Cu2NiO4 (Imma)

Cu2NiO4 was built from Ni3O4 (I41/amd; itself made from Mn3O4 by substitution) by replacing 66.7% of the Ni by Cu in an ordered pattern.

The geometry is from PBE (VASP, 520 eV cutoff) under symmetry constraints. Single-point runs followed with r2SCAN (VASP). Values from the machine-learned potential CHGNet 0.3.0 follow a separate relaxation.

Computing times, on virtual CPUs of a shared server
Method | k-points | One run
PBE (VASP) | 8×8×8 | 2.5 min on 8 CPUs
r2SCAN (VASP) | 8×8×8 | 7.6 min on 16 CPUs
CHGNet 0.3.0 | n/a | under 1 s on 1 CPU
One run is the wall time to compute the 14-atom cell from scratch, at fixed geometry with those k-points, plus any analysis of its bands, orbitals and charges, which differs between methods.

The properties listed below are for a state with no moment on Ni. The density of states is a broadened average over interpolated bands, and can be 20% or more from the value at the Fermi level itself.

The crystal is orthorhombic, Imma (No. 74), with a = 5.661 Å, b = 5.725 Å, c = 8.784 Å. Its sites are O 8h (0, 0.024, 0.281), 8i (0.225, 1/4, 0.507); Cu 4e (0, 3/4, 0.142), 4c (1/4, 1/4, 1/4); Ni 4b (0, 0, 1/2).

Formation energy (eV/atom): PBE gives −0.639
Volume per atom (Å³): PBE gives 10.17, CHGNet 0.3.0 gives 10.13
Density of states within 0.4 eV of E_F (states/eV per atom): PBE gives 0.69, r2SCAN gives 0.62

It has no band gap in PBE, and the states at the Fermi level are mainly Cu d and O p.

At 0 K, CHGNet 0.3.0 finds it unstable against strain.